Relaxed structures: Na5HCl4

Films of Na5HCl4 with (11-20) faces were cut to different thicknesses. Each has the bulk's composition, and bare surfaces. Indices refer to the conventional cell of the ordered crystal (R-3m). On the cubic axes of the simpler crystal in which H and Cl aren't told apart, (11-20) is of the type {110}. The in-plane lattice was held at the bulk's, and all atoms relaxed.

Na5HCl4 (R-3m), relaxed in PBEsol (Quantum ESPRESSO):
{"group": "R-3m", "cell": {"a": 3.881, "c": 47.552}, "sites": [["Cl", "6c", 0, 0, 0.104], ["Cl", "6c", 0, 0, 0.2986], ["H", "3b", 0, 0, 0.5], ["Na", "3a", 0, 0, 0], ["Na", "6c", 0, 0, 0.1947], ["Na", "6c", 0, 0, 0.4027]]}

Na5HCl4 (R-3m), relaxed in r2SCAN (VASP):
{"group": "R-3m", "cell": {"a": 3.874, "c": 47.299}, "sites": [["Cl", "6c", 0, 0, 0.1041], ["Cl", "6c", 0, 0, 0.2986], ["H", "3b", 0, 0, 0.5], ["Na", "3a", 0, 0, 0], ["Na", "6c", 0, 0, 0.1947], ["Na", "6c", 0, 0, 0.4029]]}

The (11-20) surface of Na5HCl4 (R-3m), 3.9 Å film, relaxed in HSE06 (VASP):
20
Lattice="16.1206 -0.0004 0 -0.9477 6.7037 0 0 0 14.9381" pbc="T T F"
Cl 1.452 1.338 6.411
Cl 10.833 2.653 6.363
Cl 4.34 4.05 6.363
Cl 13.721 5.365 6.411
Na 12.734 0.658 6.79
Na -0.474 3.352 6.761
Na 2.439 6.045 6.79
Na 6.358 1.949 6.858
Na 8.814 4.754 6.858
H 8.06 0 7.052
H 7.586 3.352 7.886
Na 9.288 1.402 8.08
Na 2.913 2.693 8.149
Na 12.26 4.01 8.149
Na 5.885 5.301 8.08
Na 0 0 8.178
Cl 14.195 2.014 8.527
Cl 0.978 4.69 8.527
Cl 4.814 0.698 8.575
Cl 10.359 6.005 8.575

The (11-20) surface of Na5HCl4 (R-3m), 3.9 Å film, relaxed in PBEsol (Quantum ESPRESSO):
20
Lattice="16.0084 0 0 -0.9409 6.6562 0 0 0 14.9381" pbc="T T F"
Cl 1.441 1.327 6.416
Cl 10.753 2.651 6.366
Cl 4.314 4.005 6.366
Cl 13.627 5.329 6.416
Na -0.47 3.328 6.744
Na 12.649 0.652 6.774
Na 6.311 1.943 6.849
Na 8.756 4.713 6.849
Na 2.418 6.004 6.774
H 8.004 0 7.027
H 7.534 3.328 7.911
Na 9.227 1.385 8.089
Na 5.841 5.271 8.089
Na 0 0 8.194
Na 2.889 2.676 8.164
Na 12.178 3.981 8.164
Cl 14.097 2.001 8.522
Cl 0.97 4.655 8.522
Cl 4.784 0.677 8.572
Cl 10.283 5.979 8.572

The (11-20) surface of Na5HCl4 (R-3m), 3.9 Å film, relaxed in r2SCAN (VASP):
20
Lattice="15.9221 -0.0082 0 -0.9393 6.6443 0 0 0 14.9381" pbc="T T F"
Cl 1.428 1.31 6.413
Cl 10.704 2.661 6.36
Cl 4.279 3.976 6.36
Cl 13.555 5.326 6.413
Na -0.47 3.322 6.726
Na 12.585 0.666 6.772
Na 2.398 5.97 6.772
Na 6.259 1.928 6.855
Na 8.724 4.708 6.855
H 7.961 -0.004 7.017
H 7.491 3.318 7.921
Na 9.194 1.386 8.083
Na 5.789 5.25 8.083
Na 0 0 8.213
Na 2.867 2.648 8.166
Na 12.116 3.988 8.166
Cl 14.024 2.004 8.526
Cl 0.959 4.632 8.526
Cl 4.748 0.653 8.578
Cl 10.235 5.983 8.578

The (11-20) surface of Na5HCl4 (R-3m), 5.8 Å film, relaxed in HSE06 (VASP):
30
Lattice="16.1206 -0.0004 0 -0.9477 6.7037 0 0 0 16.8762" pbc="T T F"
Cl 1.474 1.349 6.445
Cl 10.634 2.711 6.428
Cl 4.538 3.992 6.428
Cl 13.698 5.355 6.445
Na 12.676 0.684 6.552
Na -0.474 3.352 6.595
Na 2.496 6.019 6.552
Na 6.561 1.905 6.763
Na 8.611 4.799 6.763
H 8.06 0 6.892
Na 0 0 8.438
Cl 4.844 0.645 8.438
Na 9.321 1.324 8.438
Cl 14.14 2.014 8.438
Na 2.99 2.682 8.438
H 7.586 3.352 8.438
Na 12.183 4.022 8.438
Cl 1.033 4.689 8.438
Na 5.851 5.379 8.438
Cl 10.329 6.058 8.438
H 8.06 0 9.984
Na 6.561 1.905 10.113
Na 8.611 4.799 10.113
Na 12.676 0.684 10.324
Na -0.474 3.352 10.281
Na 2.496 6.019 10.324
Cl 1.474 1.349 10.431
Cl 10.634 2.711 10.448
Cl 4.538 3.992 10.448
Cl 13.698 5.355 10.431

The (11-20) surface of Na5HCl4 (R-3m), 5.8 Å film, relaxed in PBEsol (Quantum ESPRESSO):
30
Lattice="16.0084 0 0 -0.9409 6.6562 0 0 0 16.8762" pbc="T T F"
Cl 10.564 2.697 6.438
Cl 4.503 3.959 6.438
Cl 1.465 1.339 6.459
Cl 13.603 5.318 6.459
Na 12.588 0.683 6.552
Na -0.47 3.328 6.599
Na 2.48 5.973 6.552
Na 6.514 1.891 6.762
Na 8.554 4.765 6.762
H 8.004 0 6.898
Na 0 0 8.438
Cl 4.805 0.637 8.438
Na 9.262 1.324 8.438
Cl 14.043 1.998 8.438
Na 2.964 2.665 8.438
H 7.534 3.328 8.438
Na 12.103 3.991 8.438
Cl 1.025 4.658 8.438
Na 5.806 5.332 8.438
Cl 10.262 6.019 8.438
H 8.004 0 9.978
Na 6.514 1.891 10.114
Na 8.554 4.765 10.114
Na 12.588 0.683 10.325
Na -0.47 3.328 10.277
Na 2.48 5.973 10.325
Cl 1.465 1.339 10.417
Cl 10.564 2.697 10.438
Cl 4.503 3.959 10.438
Cl 13.603 5.318 10.417

The (11-20) surface of Na5HCl4 (R-3m), 5.8 Å film, relaxed in r2SCAN (VASP):
30
Lattice="15.9221 -0.0082 0 -0.9393 6.6443 0 0 0 16.8762" pbc="T T F"
Cl 10.516 2.692 6.442
Cl 4.467 3.944 6.442
Cl 1.455 1.332 6.457
Cl 13.528 5.304 6.457
Na 12.522 0.676 6.556
Na -0.47 3.322 6.593
Na 2.46 5.96 6.556
Na 6.458 1.89 6.761
Na 8.525 4.746 6.761
H 7.961 -0.004 6.891
Na 0 0 8.438
Cl 4.778 0.629 8.438
Na 9.208 1.315 8.438
Cl 13.971 1.991 8.438
Na 2.939 2.647 8.438
H 7.491 3.318 8.438
Na 12.044 3.989 8.438
Cl 1.012 4.645 8.438
Na 5.774 5.321 8.438
Cl 10.205 6.007 8.438
H 7.961 -0.004 9.986
Na 6.458 1.89 10.116
Na 8.525 4.746 10.116
Na 12.522 0.676 10.32
Na -0.47 3.322 10.284
Na 2.46 5.96 10.32
Cl 1.455 1.332 10.42
Cl 10.516 2.692 10.434
Cl 4.467 3.944 10.434
Cl 13.528 5.304 10.42

The (11-20) surface of Na5HCl4 (R-3m), 7.8 Å film, relaxed in HSE06 (VASP):
40
Lattice="16.1206 -0.0004 0 -0.9477 6.7037 0 0 0 18.8143" pbc="T T F"
Cl 1.477 1.335 6.353
Cl 10.687 2.68 6.358
Cl 4.486 4.024 6.358
Cl 13.696 5.369 6.353
Na 12.686 0.676 6.605
Na -0.474 3.352 6.592
Na 2.487 6.028 6.605
Na 6.487 1.963 6.854
Na 8.686 4.74 6.854
H 8.06 0 7.064
Na 2.935 2.686 8.217
Na 12.238 4.017 8.217
Na 0 0 8.253
Na 9.321 1.361 8.319
H 7.586 3.352 8.26
Na 5.852 5.343 8.319
Cl 14.183 2.016 8.412
Cl 0.99 4.687 8.412
Cl 4.831 0.656 8.491
Cl 10.342 6.047 8.491
Cl 10.816 2.695 10.324
Cl 4.357 4.008 10.324
Cl 1.464 1.336 10.402
Cl 13.709 5.368 10.402
Na 6.325 1.991 10.495
Na 8.847 4.713 10.495
H 8.06 0 10.554
Na 12.712 0.665 10.597
Na -0.474 3.352 10.561
Na 2.461 6.038 10.597
H 7.586 3.352 11.75
Na 9.16 1.389 11.961
Na 6.013 5.315 11.961
Na 0 0 12.222
Na 2.961 2.676 12.209
Na 12.212 4.028 12.209
Cl 4.96 0.672 12.456
Cl 14.17 2.017 12.462
Cl 1.003 4.687 12.462
Cl 10.213 6.032 12.456

The (11-20) surface of Na5HCl4 (R-3m), 7.8 Å film, relaxed in PBEsol (Quantum ESPRESSO):
40
Lattice="16.0084 0 0 -0.9409 6.6562 0 0 0 18.8143" pbc="T T F"
Cl 1.463 1.324 6.373
Cl 10.603 2.668 6.39
Cl 4.465 3.988 6.39
Cl 13.604 5.332 6.373
Na 12.594 0.682 6.608
Na -0.47 3.328 6.605
Na 2.474 5.975 6.608
Na 6.448 1.943 6.861
Na 8.619 4.713 6.861
H 8.004 0 7.069
Na 2.913 2.661 8.24
Na 12.155 3.995 8.24
Na 0 0 8.27
H 7.534 3.328 8.307
Na 9.25 1.349 8.355
Cl 14.08 2 8.431
Cl 0.987 4.656 8.431
Na 5.817 5.307 8.355
Cl 4.793 0.639 8.495
Cl 10.275 6.017 8.495
Cl 10.745 2.689 10.319
Cl 4.322 3.967 10.319
Cl 1.458 1.328 10.383
Cl 13.61 5.328 10.383
H 8.004 0 10.507
Na 6.288 1.979 10.459
Na -0.47 3.328 10.544
Na 8.78 4.677 10.459
Na 12.625 0.667 10.575
Na 2.442 5.989 10.575
H 7.534 3.328 11.745
Na 9.09 1.385 11.954
Na 5.978 5.271 11.954
Na 0 0 12.21
Na 2.944 2.646 12.206
Na 12.123 4.01 12.206
Cl 4.935 0.66 12.424
Cl 14.075 2.004 12.442
Cl 0.993 4.652 12.442
Cl 10.132 5.996 12.424

The (11-20) surface of Na5HCl4 (R-3m), 7.8 Å film, relaxed in r2SCAN (VASP):
40
Lattice="15.9221 -0.0082 0 -0.9393 6.6443 0 0 0 18.8143" pbc="T T F"
Cl 1.449 1.315 6.379
Cl 10.559 2.665 6.391
Cl 4.424 3.971 6.391
Cl 13.534 5.321 6.379
Na 12.529 0.673 6.624
Na -0.47 3.322 6.618
Na 2.454 5.963 6.624
Na 6.382 1.948 6.866
Na 8.601 4.688 6.866
H 7.961 -0.004 7.051
Na 2.89 2.644 8.241
Na 12.093 3.992 8.241
Na 0 0 8.288
Na 9.199 1.345 8.346
H 7.491 3.318 8.317
Na 5.784 5.291 8.346
Cl 14.004 1.992 8.444
Cl 0.979 4.644 8.444
Cl 4.765 0.63 8.508
Cl 10.218 6.006 8.508
Cl 10.687 2.684 10.307
Cl 4.296 3.952 10.307
Cl 1.449 1.322 10.371
Cl 13.534 5.314 10.371
H 7.961 -0.004 10.497
Na 6.254 1.969 10.468
Na -0.47 3.322 10.526
Na 8.729 4.667 10.468
Na 12.563 0.67 10.574
Na 2.42 5.966 10.574
H 7.491 3.318 11.763
Na 9.071 1.366 11.948
Na 5.912 5.27 11.948
Na 0 0 12.196
Na 2.924 2.641 12.19
Na 12.059 3.995 12.19
Cl 4.894 0.649 12.423
Cl 14.004 1.999 12.435
Cl 0.979 4.637 12.435
Cl 10.089 5.987 12.423
